Relaxed structures: MoN

The amount of W in strained MoN was varied, by putting it in place of one Mo atom in cells of 32, 16 and 8 atoms. In each cell the atoms and the lattice normal to the strained plane relaxed.

W substituting for Mo in MoN (Amm2), under -3% of biaxial strain in the (10-10) plane, 6.25% W, relaxed in PBEsol:
{"group": "Fmm2", "cell": {"a": 10.963, "b": 11.036, "c": 10.075}, "sites": [["Mo", "4a", 0, 0, 0.0007], ["Mo", "8b", 0.25, 0.25, 0.0015], ["Mo", "8c", 0, 0.1248, 0.2506], ["Mo", "8c", 0, 0.1254, 0.7507], ["Mo", "8c", 0, 0.2496, 0.001], ["Mo", "8d", 0.2489, 0, 0.0005], ["Mo", "16e", 0.2498, 0.125, 0.7503], ["N", "8d", 0.1236, 0, 0.6646], ["N", "8d", 0.1253, 0, 0.1659], ["N", "16e", 0.1237, 0.1242, 0.4168], ["N", "16e", 0.1254, 0.2496, 0.1662], ["N", "16e", 0.1254, 0.1252, 0.9156], ["W", "4a", 0, 0, 0.501]]}

W substituting for Mo in MoN (Amm2), under -3% of biaxial strain in the (10-10) plane, 12.5% W, relaxed in PBEsol:
{"group": "Fmm2", "cell": {"a": 5.518, "b": 10.963, "c": 10.082}, "sites": [["Mo", "4a", 0, 0, 0.001], ["Mo", "8b", 0.25, 0.25, 0.25], ["Mo", "8c", 0, 0.249, 0.0013], ["Mo", "8d", 0.2498, 0, 0.7507], ["N", "8c", 0, 0.1241, 0.6643], ["N", "8c", 0, 0.1256, 0.1666], ["N", "16e", 0.2482, 0.1241, 0.4164], ["W", "4a", 0, 0, 0.5009]]}

W substituting for Mo in MoN (Amm2), under -3% of biaxial strain in the (10-10) plane, 25% W, relaxed in PBEsol:
8
Lattice="2.7589 -2.7409 0 2.7589 2.7409 0 0 0 5.05" pbc="T T T"
W 0 0 0.02
Mo 2.759 0 0.011
N 2.759 -1.39 1.664
N 2.759 1.39 1.664
Mo 1.381 0 2.526
Mo 4.136 0 2.526
N 1.379 -1.37 4.211
N 1.379 1.37 4.211
